Relaxed structures: SrAu3Ga2

In SrAu3Ga2, a fraction x of the Sr atoms was replaced by Ba. Every composition used one cell of 12 atoms with 2 of these sites, and the atoms and the lattice relaxed.

SrAu3Ga2 (P6/mmm), relaxed in r2SCAN (VASP) (doubtful: the k-mesh, or the interpolation on it, may be too coarse):
{"group": "P6/mmm", "cell": {"a": 5.883, "c": 4.121}, "sites": [["Au", "3g", 0, 0.5, 0.5], ["Ga", "2c", "1/3", "2/3", 0], ["Sr", "1a", 0, 0, 0]]}

SrAu3Ga2 (P6/mmm), relaxed in PBEsol (Quantum ESPRESSO) (doubtful: the k-mesh, or the interpolation on it, may be too coarse):
{"group": "P6/mmm", "cell": {"a": 5.8, "c": 4.128}, "sites": [["Au", "3g", 0, 0.5, 0.5], ["Ga", "2c", "1/3", "2/3", 0], ["Sr", "1a", 0, 0, 0]]}

BaSrAu6Ga4 (P6/mmm), relaxed in PBEsol (Quantum ESPRESSO) (doubtful: the k-mesh, or the interpolation on it, may be too coarse):
{"group": "P6/mmm", "cell": {"a": 5.875, "c": 8.237}, "sites": [["Au", "6i", 0, 0.5, 0.2524], ["Ba", "1a", 0, 0, 0], ["Ga", "2c", "1/3", "2/3", 0], ["Ga", "2d", "1/3", "2/3", 0.5], ["Sr", "1b", 0, 0, 0.5]]}

BaAu3Ga2 (P6/mmm), relaxed in PBEsol (Quantum ESPRESSO) (doubtful: it relaxed to a cell whose proportions differ from the given one's by over 8%):
{"group": "P6/mmm", "cell": {"a": 5.952, "c": 4.102}, "sites": [["Au", "3g", 0, 0.5, 0.5], ["Ba", "1a", 0, 0, 0], ["Ga", "2c", "1/3", "2/3", 0]]}
